Relaxed structures: Pt2SeS

In Pt2SeS, every S atom was replaced by O or Te. Each began in the structure of Pt2SeS, and the atoms and the lattice relaxed within its symmetry.

Pt2SeS (P4/mmm), relaxed in AM05 (SIESTA):
{"group": "P4/mmm", "cell": {"a": 3.622, "c": 5.131}, "sites": [["Pt", "1a", 0, 0, 0], ["Pt", "1d", 0.5, 0.5, 0.5], ["S", "1b", 0, 0, 0.5], ["Se", "1c", 0.5, 0.5, 0]]}

Pt2SeO (P4/mmm), unstable to distortion according to a learned potential, relaxed in PBEsol (VASP):
{"group": "P4/mmm", "cell": {"a": 3.512, "c": 4.855}, "sites": [["O", "1b", 0, 0, 0.5], ["Pt", "1a", 0, 0, 0], ["Pt", "1d", 0.5, 0.5, 0.5], ["Se", "1c", 0.5, 0.5, 0]]}

Pt2SeO (P4/mmm), unstable to distortion according to a learned potential, relaxed in AM05 (SIESTA):
{"group": "P4/mmm", "cell": {"a": 3.533, "c": 4.903}, "sites": [["O", "1b", 0, 0, 0.5], ["Pt", "1a", 0, 0, 0], ["Pt", "1d", 0.5, 0.5, 0.5], ["Se", "1c", 0.5, 0.5, 0]]}

Pt2TeSe (P4/mmm), unstable to distortion according to a learned potential, relaxed in r2SCAN (VASP):
{"group": "P4/mmm", "cell": {"a": 3.837, "c": 5.391}, "sites": [["Pt", "1a", 0, 0, 0], ["Pt", "1d", 0.5, 0.5, 0.5], ["Se", "1c", 0.5, 0.5, 0], ["Te", "1b", 0, 0, 0.5]]}

Pt2TeSe (P4/mmm), unstable to distortion according to a learned potential, relaxed in PBEsol (VASP):
{"group": "P4/mmm", "cell": {"a": 3.808, "c": 5.349}, "sites": [["Pt", "1a", 0, 0, 0], ["Pt", "1d", 0.5, 0.5, 0.5], ["Se", "1c", 0.5, 0.5, 0], ["Te", "1b", 0, 0, 0.5]]}
